Relaxed structures: CoAl2

One point defect at a time was put into CoAl2: Co-on-Al antisite; H interstitial. The perfect cell has 27 atoms. Its lattice was held, and the atoms relaxed.

CoAl2 (P-3m1), spin-polarized, relaxed in PBE (VASP):
{"group": "P-3m1", "cell": {"a": 2.784, "c": 6.116}, "sites": [["Al", "2d", "1/3", "2/3", 0.3033], ["Co", "1a", 0, 0, 0]]}

A neutral Co-on-Al antisite in CoAl2 (P-3m1), 27-atom cell, spin-polarized, relaxed in PBE (VASP):
{"group": "R3m", "cell": {"a": 8.353, "c": 18.349}, "sites": [["Al", "3a", 0, 0, 0.3202], ["Al", "3a", 0, 0, 0.9907], ["Al", "9b", 0.2174, 0.1087, 0.7885], ["Al", "9b", 0.2209, 0.4419, 0.1172], ["Al", "9b", 0.2215, 0.1108, 0.1213], ["Al", "18c", 0.0112, 0.3443, 0.3228], ["Co", "3a", 0, 0, 0.6744], ["Co", "9b", 0.1032, 0.2063, 0.5537], ["Co", "9b", 0.1065, 0.5533, 0.5571], ["Co", "9b", 0.1076, 0.5538, 0.8881]]}

A neutral H interstitial in CoAl2 (P-3m1), 27-atom cell, spin-polarized, relaxed in PBE (VASP):
{"group": "R3m", "cell": {"a": 8.353, "c": 18.349}, "sites": [["Al", "3a", 0, 0, 0.0036], ["Al", "3a", 0, 0, 0.3368], ["Al", "3a", 0, 0, 0.6724], ["Al", "9b", 0.1063, 0.5532, 0.875], ["Al", "9b", 0.1109, 0.2219, 0.8747], ["Al", "9b", 0.1109, 0.5555, 0.208], ["Al", "18c", 0.0002, 0.3329, 0.3389], ["Co", "9b", 0.2179, 0.1089, 0.4397], ["Co", "9b", 0.2196, 0.4393, 0.7731], ["Co", "9b", 0.2221, 0.4442, 0.4401], ["H", "3a", 0, 0, 0.122]]}
